Relaxed structures: LaNiSi

In strained LaNiSi, one Ni atom in 10 was replaced by Co or Zn. All runs used one cell of 30 atoms, in which the atoms and the lattice normal to the strained plane relaxed.

LaNiSi (I41md), under -1.5% of biaxial strain in the (001) plane (on the ordered crystal's own axes), relaxed in PBEsol (VASP):
{"group": "I4_1md", "cell": {"a": 4.079, "c": 14.016}, "sites": [["La", "4a", 0, 0, 0.2508], ["Ni", "4a", 0, 0, 0.6638], ["Si", "4a", 0, 0, 0.8317]]}

Co substituting for Ni in LaNiSi (I41md), under -1.5% of biaxial strain in the (001) plane (on the ordered crystal's own axes), 1 in 10, relaxed in PBEsol (VASP):
30
Lattice="-4.0789 -8.1579 0 8.1579 -4.0789 0 6.1184 2.0395 6.9923" pbc="T T T"
La 2.048 -6.11 0.001
La 6.11 -6.126 0.001
Ni 0.012 -8.157 1.195
Ni 4.073 -8.152 1.205
Ni 0 -4.079 1.209
Ni 4.085 -4.085 1.205
Ni 8.146 -4.08 1.195
Si 4.072 -10.201 2.346
Si -0.005 -6.117 2.347
Si 8.163 -6.12 2.347
Si 4.086 -2.036 2.346
Si 4.079 -6.118 2.386
La 2.048 -8.153 3.498
La 6.105 -8.157 3.494
La 2.053 -4.079 3.494
La 6.11 -4.083 3.498
La 10.197 -4.079 3.482
Ni 8.164 -10.206 4.701
Co 4.079 -6.118 4.712
Ni 8.151 -6.11 4.701
Ni 8.159 -2.051 4.697
Ni 4.078 -2.028 4.697
Si 2.054 -6.121 5.841
Si 6.104 -6.116 5.841
Si 10.193 -6.115 5.848
Si 10.201 -2.043 5.848
Si 6.118 -2.039 5.851
La 8.158 -8.158 6.978
La 4.075 -4.085 6.967
La 8.162 0.006 6.967

Zn substituting for Ni in LaNiSi (I41md), under -1.5% of biaxial strain in the (001) plane (on the ordered crystal's own axes), 1 in 10, relaxed in PBEsol (VASP):
30
Lattice="-4.0789 -8.1579 0 8.1579 -4.0789 0 6.1184 2.0395 7.0715" pbc="T T T"
La 2.039 -10.197 0.015
La -2.037 -6.079 0.041
La 2.037 -2.079 0.041
Ni -0.015 -8.164 1.245
Ni 4.08 -8.175 1.203
Ni 0 -4.079 1.203
Ni 4.078 -4.062 1.203
Ni 8.173 -4.073 1.245
Si 4.079 -6.118 2.281
Si 4.092 -10.184 2.395
Si -0.004 -6.122 2.382
Si 8.162 -6.115 2.382
Si 4.065 -2.053 2.395
La 2.004 -8.175 3.495
La 6.155 -8.172 3.513
La 2.003 -4.064 3.513
La 6.154 -4.062 3.495
La 10.197 -4.079 3.531
Zn 4.079 -6.118 4.737
Ni 8.162 -10.181 4.753
Ni 8.154 -6.134 4.753
Ni 4.076 -2.069 4.757
Ni 8.161 -2.01 4.757
Si 10.194 -6.117 5.907
Si 6.118 -2.039 5.896
Si 10.201 -2.041 5.907
Si 1.995 -6.115 5.965
Si 6.163 -6.122 5.965
La 8.147 -4.074 7.044
La 12.247 -4.084 7.044
